Trigonal In3GaB2As6 from first principles

This crystal was derived from In3GaAl2As6 (P3m1; itself made from AlAs by substitution) by replacing Al by B.

Method
Our DFT code relaxed the cell in r2SCAN, with our DFT code's soft PAW datasets, plane waves to 500 eV, Gaussian smearing of 0.1 eV. A copy was also relaxed with PBEsol (our DFT code).

Computing times, on virtual CPUs of a shared AMD EPYC server
Method | k-points | One run
r2SCAN (our DFT code) | 8×8×2 | 83 s on 1 CPU
PBEsol (our DFT code) | 8×8×2 | 44 s on 1 CPU
MS-B86bl (VASP) | 8×8×2 | not given
r2SCAN+D4 (our DFT code) | 8×8×2 | 96 s on 4 CPUs
HSE06 (VASP) | 5×5×1 | not given
One run is the wall time to compute the 12-atom cell from scratch, at fixed geometry with those k-points, plus any analysis of its bands, orbitals and charges, which differs between methods.

The hardness isn't simulated, but is estimated as 0.151 times the shear modulus, by Teter's empirical rule. In tests on known covalent crystals, that was typically within 20% of the measured hardness, and at times 50% off. It leaves out the hardening of real samples by alloying, dopants and other defects.

Structure
data_In3GaB2As6
_symmetry_space_group_name_H-M 'P3m1'
_symmetry_Int_Tables_number 156
_cell_length_a 3.963
_cell_length_b 3.963
_cell_length_c 19.826
_cell_angle_alpha 90
_cell_angle_beta 90
_cell_angle_gamma 120
loop_
_atom_site_label
_atom_site_fract_x
_atom_site_fract_y
_atom_site_fract_z
B1 0 0 0.0063
B2 0.3333 0.6667 0.1419
Ga1 0.6667 0.3333 0.8595
As1 0.3333 0.6667 0.0382
As2 0.6667 0.3333 0.1728
As3 0 0 0.3624
As4 0.3333 0.6667 0.55
As5 0.6667 0.3333 0.7372
As6 0 0 0.902
In1 0.6667 0.3333 0.3055
In2 0 0 0.4933
In3 0.3333 0.6667 0.6811

Stability
At 0 K, r2SCAN finds no imaginary vibration at the zone centre.

Properties
Formation energy (eV/atom): r2SCAN gives −0.013, PBEsol gives 0.121
Volume per atom (Å³): r2SCAN gives 22.47, PBEsol gives 22.14
Bulk modulus (GPa): PBEsol gives 69
Vickers hardness estimate (GPa): PBEsol gives 5.0

It has no band gap in r2SCAN. The machine-learned potential MACE-MPA-0 disagrees on the Vickers hardness estimate, giving 3.7 GPa. The hybrid ωB97X in the program VASP has no result, as it failed a test of convergence.